Computed properties of Al2Ga2P2BiSb (Pmm2)

Al2Ga2P2BiSb was derived from Ga4P2AsSb (Pmm2; itself made from In2PAs by substitution) by replacing 50% of the Ga by Al in an ordered pattern, then replacing As by Bi.

Our DFT code relaxed the cell in r2SCAN, with our DFT code's soft PAW datasets, plane waves to 500 eV, Gaussian smearing of 0.1 eV. A copy was also relaxed with the hybrid HSE06 (our DFT code) and PBEsol (our DFT code).

Computing times, on virtual CPUs of a shared AMD EPYC server
Method | k-points | One run
r2SCAN (our DFT code) | 10×5×7 | 2.3 min on 1 CPU
r2SCAN (VASP) | 10×5×7 | not given
PBEsol (our DFT code) | 10×5×7 | 50 s on 1 CPU
LAK (VASP) | 10×5×7 | not given
HSE06 (our DFT code) | 10×5×7 | 1.7 min on 8 CPUs
HISS (our DFT code) | 10×5×7 | 1.7 min on 8 CPUs
One run is the wall time to compute the 8-atom cell from scratch, at fixed geometry with those k-points, plus any analysis of its bands, orbitals and charges, which differs between methods.

Spin-orbit coupling is left out of the properties listed below, though the crystal holds Bi and Sb. The formation energy's elemental references include orthorhombic P. The density of states is a broadened average over interpolated bands, and can be 20% or more from the value at the Fermi level itself.

The crystal is orthorhombic (Pmm2). Its primitive cell in extended XYZ format, in Å:
8
Lattice="4.1293 0 0 0 8.2572 0 0 0 5.8824" pbc="T T T"
P 0 6.169 2.933
P 0 2.088 2.933
Al 0 0 1.695
Al 0 4.129 1.616
Ga 2.065 6.151 4.24
Ga 2.065 2.106 4.24
Bi 2.065 0 5.877
Sb 2.065 4.129 5.878

Band gap (eV): r2SCAN gives 0.28, HSE06 gives 0.63, PBEsol gives 0.00
Formation energy (eV/atom): r2SCAN gives −0.282, HSE06 gives −0.290, PBEsol gives −0.165
Volume per atom (Å³): r2SCAN gives 25.07, HSE06 gives 25.06, PBEsol gives 24.86
Bulk modulus (GPa): HSE06 gives 65, PBEsol gives 62
Density of states at E_F (states/eV per atom): PBEsol gives 0.03
Shear modulus (GPa): HSE06 gives 39, PBEsol gives 34

The r2SCAN gap is so narrow that the bands may be crossed or inverted. The hybrid HISS in our DFT code disagrees on the band gap, giving 0.91 eV.

At 0 K, r2SCAN finds no imaginary vibration at the zone centre.